Cubic CaTiZnGa from first principles

CaTiZnGa was built from CaScZnGa (F-43m) by replacing Sc by Ti.

r2SCAN: meta-GGA DFT (our DFT code), gave the structure
HSE06: hybrid DFT (our DFT code), at the r2SCAN geometry
PBEsol: plane-wave DFT (our DFT code), relaxed for itself

Computing times, on virtual CPUs of a shared AMD EPYC server
Method | k-points | One run
r2SCAN (our DFT code) | 10×10×10 | 47 s on 1 CPU
PBEsol (our DFT code) | 10×10×10 | 27 s on 1 CPU
r2SCAN+SOC (VASP) | 10×10×10 | not given
SCAN+rVV10 (VASP) | 10×10×10 | not given
TPSS (VASP) | 10×10×10 | not given
HSE06 (our DFT code) | 8×8×8 | 59 s on 6 CPUs
PBEsol+DMFT (w2dynamics) | 16×16×16 | not given
One run is the wall time to compute the 4-atom cell from scratch, at fixed geometry with those k-points, plus any analysis of its bands, orbitals and charges, which differs between methods. DMFT's k-points and times are for primitive cells, which can have fewer atoms, and one run covers its bands and all the iterations of its loop.

r2SCAN tends to overstate a metal's moments. The plasma energy is the unscreened one, from the bands' slopes on the Fermi surface, which was sampled on a fine grid of its own, and not on the k-mesh. It is not the plasmon's energy, which is shifted by transitions between bands. Among metals that have been measured, Drude fits to optical data mostly come within 10% of such values for simple and noble metals. They are up to about 40% lower for transition metals and their compounds, and lower still for strongly correlated ones. HSE06 tends to make a metal's bands too wide and its moments too large, so a GGA is often nearer to measurement. Bulk CaTiZnGa was computed with parallel spins. At its relaxed geometry under PBEsol, the lower of two antiparallel starts ends within 15 meV per magnetic atom, so the true order is left open. That test may not hold for r2SCAN, which finds much larger moments.

The crystal is cubic, F-43m (No. 216), with a = 6.775 Å. Its sites are Ca 4a (0, 0, 0); Ti 4b (0, 0, 1/2); Zn 4c (1/4, 1/4, 1/4); Ga 4d (1/4, 1/4, 3/4).

Property | r2SCAN | HSE06 | PBEsol
Formation energy (eV/atom) | −0.158 | n/a | −0.119
Spin moment per atom (μB) | 0.34 | 0.41 | 0.23
Volume per atom (Å³) | 19.44 | n/a | 18.66
Drude plasma energy (mean over directions), in eV | 3.08 | n/a | 3.16

It has no band gap in r2SCAN, and the states at the Fermi level are mainly Ti d. It has none in HSE06 either. LDA in the program VASP disagrees on the spin moment per atom, giving 0.00 μB. Dynamical mean-field theory (PBEsol+DMFT in w2dynamics; U = 3.7 eV and J = 0.57 eV on Ti d) describes the paramagnet at 600 K. Such results depend on U and J. The paramagnet is a metal whose quasiparticles are damped, so its mass enhancement is rough. It has a mass enhancement of 1.9 and unscreened d moments of up to 1.0 μB.

At 0 K, PBEsol finds no imaginary vibration at the zone centre, though the machine-learned potential MACE-MPA-0 finds a vibration that is very soft or unstable.